Relaxed structures: Hg2STe

In Hg2STe, one Te atom in 7 was replaced by As, Sb or Bi. All runs used one cell of 28 atoms, in which the atoms and the lattice relaxed.

As substituting for Te in Hg2STe (R3m), 1 in 7, relaxed in r2SCAN (VASP):
{"group": "R3", "cell": {"a": 11.596, "c": 21.762}, "sites": [["As", "3a", 0, 0, 0.5193], ["Hg", "3a", 0, 0, 0.1338], ["Hg", "3a", 0, 0, 0.6376], ["Hg", "9b", 0.0416, 0.2357, 0.3165], ["Hg", "9b", 0.0465, 0.2385, 0.8011], ["Hg", "9b", 0.1439, 0.7183, 0.6512], ["Hg", "9b", 0.1579, 0.7071, 0.1356], ["S", "3a", 0, 0, 0.0172], ["S", "9b", 0.0458, 0.2361, 0.6844], ["S", "9b", 0.1407, 0.7119, 0.0185], ["Te", "9b", 0.0534, 0.2416, 0.1863], ["Te", "9b", 0.1399, 0.7135, 0.5205]]}

As substituting for Te in Hg2STe (R3m), 1 in 7, relaxed in PBEsol (VASP):
{"group": "R3", "cell": {"a": 11.484, "c": 21.603}, "sites": [["As", "3a", 0, 0, 0.3372], ["Hg", "3a", 0, 0, 0.2181], ["Hg", "3a", 0, 0, 0.7237], ["Hg", "9b", 0.0413, 0.8242, 0.3884], ["Hg", "9b", 0.0504, 0.81, 0.8727], ["Hg", "9b", 0.1404, 0.4302, 0.2071], ["Hg", "9b", 0.1417, 0.4281, 0.723], ["S", "3a", 0, 0, 0.8402], ["S", "9b", 0.0458, 0.8081, 0.5054], ["S", "9b", 0.1433, 0.4304, 0.8397], ["Te", "9b", 0.0471, 0.8066, 0.0033], ["Te", "9b", 0.145, 0.4253, 0.3373]]}

Sb substituting for Te in Hg2STe (R3m), 1 in 7, relaxed in r2SCAN (VASP):
{"group": "R3", "cell": {"a": 11.65, "c": 21.892}, "sites": [["Hg", "3a", 0, 0, 0.275], ["Hg", "3a", 0, 0, 0.7871], ["Hg", "9b", 0.0429, 0.2368, 0.4598], ["Hg", "9b", 0.0453, 0.2406, 0.9461], ["Hg", "9b", 0.1469, 0.722, 0.7929], ["Hg", "9b", 0.1503, 0.7101, 0.275], ["S", "3a", 0, 0, 0.1594], ["S", "9b", 0.0456, 0.2383, 0.8295], ["S", "9b", 0.1393, 0.7129, 0.1591], ["Sb", "3a", 0, 0, 0.6629], ["Te", "9b", 0.0532, 0.239, 0.3298], ["Te", "9b", 0.14, 0.7122, 0.6631]]}

Bi substituting for Te in Hg2STe (R3m), 1 in 7, relaxed in r2SCAN (VASP):
{"group": "R3", "cell": {"a": 11.665, "c": 21.992}, "sites": [["Bi", "3a", 0, 0, 0.3341], ["Hg", "3a", 0, 0, 0.2058], ["Hg", "3a", 0, 0, 0.7245], ["Hg", "9b", 0.0434, 0.8148, 0.3951], ["Hg", "9b", 0.0561, 0.8153, 0.8744], ["Hg", "9b", 0.1379, 0.4281, 0.2077], ["Hg", "9b", 0.1391, 0.424, 0.7188], ["S", "3a", 0, 0, 0.84], ["S", "9b", 0.0465, 0.8057, 0.5097], ["S", "9b", 0.1395, 0.4264, 0.8356], ["Te", "9b", 0.0481, 0.8075, 0.0036], ["Te", "9b", 0.1487, 0.4264, 0.3369]]}

Bi substituting for Te in Hg2STe (R3m), 1 in 7, relaxed in PBEsol (VASP):
{"group": "R3", "cell": {"a": 11.54, "c": 21.843}, "sites": [["Bi", "3a", 0, 0, 0.0472], ["Hg", "3a", 0, 0, 0.4387], ["Hg", "3a", 0, 0, 0.9182], ["Hg", "9b", 0.0436, 0.815, 0.1099], ["Hg", "9b", 0.0544, 0.8144, 0.5886], ["Hg", "9b", 0.1389, 0.4273, 0.9219], ["Hg", "9b", 0.1402, 0.4241, 0.4336], ["S", "3a", 0, 0, 0.5543], ["S", "9b", 0.047, 0.8066, 0.2243], ["S", "9b", 0.1401, 0.4266, 0.5501], ["Te", "9b", 0.049, 0.8075, 0.7177], ["Te", "9b", 0.1486, 0.4258, 0.0511]]}
